Ta3Mn2Ga6 (Pmmn)

The starting structure is that of Zr3Mn2Ga6 (Pmmn), with Zr replaced by Ta.

Method
VASP relaxed the atoms and the lattice in PBE, with PBE PAW potentials (Mn_pv, Ga_d, Ta_pv), a 520 eV cutoff, Gaussian smearing of 0.1 eV and 5×3×4 k-points along the computed cell's own vectors. The spins are collinear and spin–orbit coupling is left out, so no moment has an orbital part. An atom's moment is the part within a sphere round it, so the atoms' moments needn't add up to the cell's. In a test, such moments on V to Ni lay typically 0.2 to 0.4 μB from measured ordered moments. In a test, a search of spin orders like the one below ended with antiparallel spins for three in four known antiferromagnets, and with parallel ones for seven in eight ferromagnets.

Computing times, on virtual CPUs of a shared server
Method | k-points | Work | Runs | Total CPU time
PBE (VASP) | 5×3×4 | 1 cell of 22 atoms, relaxed | 5 | 4.7 h
A total includes any relaxation, mostly from another method's geometry, and further runs for band edges, spin states, other properties or references, whose cells and meshes can differ.

The PBE formation energy is against the pure elements, each relaxed by the same method, and has no fitted corrections. In a test on known compounds, such values lay typically 0.05 eV per atom from measured enthalpies, and over 0.18 in one case of ten. It doesn't show whether the crystal is stable against other compounds.

Structure
The crystal is orthorhombic (Pmmn). Its 22-atom cell in JSON:
{"lattice_angstrom": [[5.2223, 0.0, 0.0], [0.0, 8.5092, 0.0], [0.0, 0.0, 7.616]], "species": ["Mn", "Mn", "Mn", "Mn", "Ga", "Ga", "Ga", "Ga", "Ga", "Ga", "Ga", "Ga", "Ga", "Ga", "Ga", "Ga", "Ta", "Ta", "Ta", "Ta", "Ta", "Ta"], "fractional": [[0.25, 0.25, 0.5], [0.25, 0.75, 0.5], [0.75, 0.25, 0.5], [0.75, 0.75, 0.5], [0.5, 0.1913, 0.2269], [0.5, 0.8087, 0.2269], [0.0, 0.3087, 0.7731], [0.0, 0.6913, 0.7731], [0.5, 0.5, 0.6369], [0.0, 0.0, 0.3631], [0.0, 0.5, 0.4373], [0.5, 0.0, 0.5627], [0.2634, 0.5, 0.9673], [0.7366, 0.5, 0.9673], [0.2366, 0.0, 0.0327], [0.7634, 0.0, 0.0327], [0.5, 0.7855, 0.837], [0.5, 0.2145, 0.837], [0.0, 0.7145, 0.163], [0.0, 0.2855, 0.163], [0.5, 0.5, 0.2897], [0.0, 0.0, 0.7103]]}

Spin moments in μB, in the same order of atoms:
PBE: 2.28 2.28 2.28 2.28 −0.02 −0.02 −0.02 −0.02 −0.02 −0.02 −0.05 −0.05 0.01 0.01 0.01 0.01 −0.08 −0.08 −0.08 −0.08 −0.08 −0.08

Results
Property | Method and value
Net spin moment of the 22-atom cell | PBE gives 8.53 μB
Formation energy | PBE gives −0.169 eV/atom
Volume | PBE gives 15.38 Å³ per atom

In PBE the state given has parallel spins, and no gap or one of under 0.1 eV. Its spins started with sizes of 4 μB on Mn. The crystal was first relaxed from a start with parallel spins, and two other patterns of signs were then tried at that geometry. The first state is the one given. The nearest other had antiparallel spins that cancel, and lay 39 meV per atom of Mn above it. An order that wasn't tried may lie lower. The relaxation kept the symmetry of the atoms and their starting spins. Any distortions of under 0.02 Å were then averaged out.